Relaxed structures: Te

Films of Te were cut with (001), (110), (111) or (311) faces. Each has the bulk's composition, and bare surfaces. The in-plane lattice was held at the bulk's, and all atoms relaxed.

Te (Pm-3m), relaxed in LDA (GPAW):
{"group": "Pm-3m", "cell": {"a": 3.123}, "sites": [["Te", "1a", 0, 0, 0]]}

Te (Pm-3m), relaxed in OFR2 (VASP):
{"group": "Pm-3m", "cell": {"a": 3.153}, "sites": [["Te", "1a", 0, 0, 0]]}

The (001) surface of Te (Pm-3m), 9.5 Å film, relaxed in LDA (GPAW):
3
Lattice="3.1226 0 0 0 3.1226 0 0 0 19.3027" pbc="T T F"
Te 1.561 0 6.624
Te 1.561 0 9.651
Te 1.561 0 12.679

The (001) surface of Te (Pm-3m), 9.5 Å film, relaxed in OFR2 (VASP):
3
Lattice="3.1533 0 0 0 3.1533 0 0 0 19.3027" pbc="T T F"
Te 1.577 0 6.627
Te 1.577 0 9.651
Te 1.577 0 12.676

The (110) surface of Te (Pm-3m), 8.9 Å film, relaxed in r2SCAN (our DFT code):
4
Lattice="4.5076 0 0 0 3.1873 0 0 0 19.685" pbc="T T F"
Te 1.127 1.594 6.559
Te 3.381 1.594 8.768
Te 1.127 1.594 10.917
Te 3.381 1.594 13.126

The (110) surface of Te (Pm-3m), 8.9 Å film, relaxed in PBEsol (VASP):
4
Lattice="4.4567 0 0 0 3.1514 0 0 0 19.685" pbc="T T F"
Te 1.114 1.576 6.595
Te 3.343 1.576 8.769
Te 1.114 1.576 10.916
Te 3.343 1.576 13.09

The (110) surface of Te (Pm-3m), 8.9 Å film, relaxed in LDA (GPAW):
4
Lattice="4.4161 0 0 0 3.1226 0 0 0 19.685" pbc="T T F"
Te 1.104 1.561 6.633
Te 3.312 1.561 8.776
Te 1.104 1.561 10.909
Te 3.312 1.561 13.052

The (111) surface of Te (Pm-3m), 9.1 Å film, relaxed in r2SCAN (our DFT code):
5
Lattice="4.5076 0 0 -2.2538 3.9037 0 0 0 20.2777" pbc="T T F"
Te 0 1.301 6.769
Te 2.254 2.602 8.303
Te 2.254 0 10.139
Te 0 1.301 11.975
Te 2.254 2.602 13.508

The (111) surface of Te (Pm-3m), 9.1 Å film, relaxed in PBEsol (VASP):
5
Lattice="4.4567 0 0 -2.2283 3.8596 0 0 0 20.2777" pbc="T T F"
Te 0 1.287 6.807
Te 2.228 2.573 8.337
Te 2.228 0 10.139
Te 0 1.287 11.941
Te 2.228 2.573 13.47

The (111) surface of Te (Pm-3m), 9.1 Å film, relaxed in LDA (GPAW):
5
Lattice="4.4161 0 0 -2.208 3.8244 0 0 0 20.2777" pbc="T T F"
Te 0 1.275 6.829
Te 2.208 2.55 8.35
Te 2.208 0 10.139
Te 0 1.275 11.928
Te 2.208 2.55 13.448

The (311) surface of Te (Pm-3m), 9.5 Å film, relaxed in r2SCAN (our DFT code):
10
Lattice="4.5076 0 0 -2.2538 7.475 0 0 0 21.5515" pbc="T T F"
Te 2.254 5.473 6.434
Te 0 3.788 7.264
Te 2.254 1.809 8.445
Te 2.254 6.913 9.486
Te 0 4.835 10.389
Te 2.254 2.64 11.162
Te 0 0.562 12.066
Te 0 5.666 13.106
Te 2.254 3.687 14.287
Te 0 2.002 15.118

The (311) surface of Te (Pm-3m), 9.5 Å film, relaxed in PBEsol (VASP):
10
Lattice="4.4567 0 0 -2.2283 7.3906 0 0 0 21.5515" pbc="T T F"
Te 2.228 5.395 6.544
Te 0 3.675 7.37
Te 2.228 1.712 8.469
Te 2.228 6.821 9.45
Te 0 4.776 10.336
Te 2.228 2.614 11.216
Te 0 0.57 12.101
Te 0 5.679 13.082
Te 2.228 3.716 14.181
Te 0 1.995 15.008

The (311) surface of Te (Pm-3m), 9.5 Å film, relaxed in LDA (GPAW):
10
Lattice="4.4161 0 0 -2.208 7.3232 0 0 0 21.5515" pbc="T T F"
Te 2.208 5.358 6.603
Te 0 3.641 7.418
Te 2.208 1.674 8.471
Te 2.208 6.761 9.456
Te 0 4.737 10.346
Te 2.208 2.586 11.205
Te 0 0.562 12.095
Te 0 5.649 13.081
Te 2.208 3.683 14.134
Te 0 1.966 14.949
